Ba3Ca3S5 (C2/m)

This crystal was built from Ca6S5 (C2/m) by making a 2 + 2 superlattice of Ca and Ba (001) planes.

r2SCAN: meta-GGA DFT (VASP), gave the structure
PBEsol: plane-wave DFT (VASP), relaxed for itself
PET-OMAD-S: machine-learned potential, relaxed for itself

Computing times, on virtual CPUs of a shared Intel Xeon server
Method | k-points | One run
r2SCAN (VASP) | 5×5×3 | not given
r2SCAN (GPAW) | 5×5×3 | 17 min on 8 CPUs
PBEsol (VASP) | 5×5×3 | not given
SCAN+rVV10 (VASP) | 5×5×3 | not given
PET-OMAD-S | n/a | under 1 s on 1 CPU
One run is the wall time to compute the 22-atom cell from scratch, at fixed geometry with those k-points, plus any analysis of its bands, orbitals and charges, which differs between methods.

The formation energy's elemental references include the S8 molecule. The density of states is a broadened average over interpolated bands, and can be 20% or more from the value at the Fermi level itself.

{"space_group": "C2/m (No. 12)", "abc_angstrom": [7.404, 12.815, 14.309], "angles": [90, 99.9, 90], "sites": [["S", "2a", 0, 0, 0], ["S", "2d", 0, 0.5, 0.5], ["S", "4g", 0, 0.3349, 0], ["S", "4h", 0, 0.1674, 0.5], ["S", "8j", 0.2408, 0.1666, 0.2218], ["Ba", "4i", 0.1235, 0, 0.3633], ["Ca", "4i", 0.3625, 0, 0.1101], ["Ba", "8j", 0.1202, 0.3324, 0.3629], ["Ca", "8j", 0.3746, 0.3296, 0.1117]]}

At 0 K, PET-OMAD-S finds no imaginary vibration at the zone centre.

Formation energy (eV/atom): r2SCAN gives −2.126, PBEsol gives −1.898, PET-OMAD-S gives −1.888
Volume per atom (Å³): r2SCAN gives 30.40, PBEsol gives 29.11, PET-OMAD-S gives 28.91
Bulk modulus (GPa): PET-OMAD-S gives 44
Density of states within 0.4 eV of E_F (states/eV per atom): r2SCAN gives 0.33, PBEsol gives 0.39

It has no band gap in r2SCAN.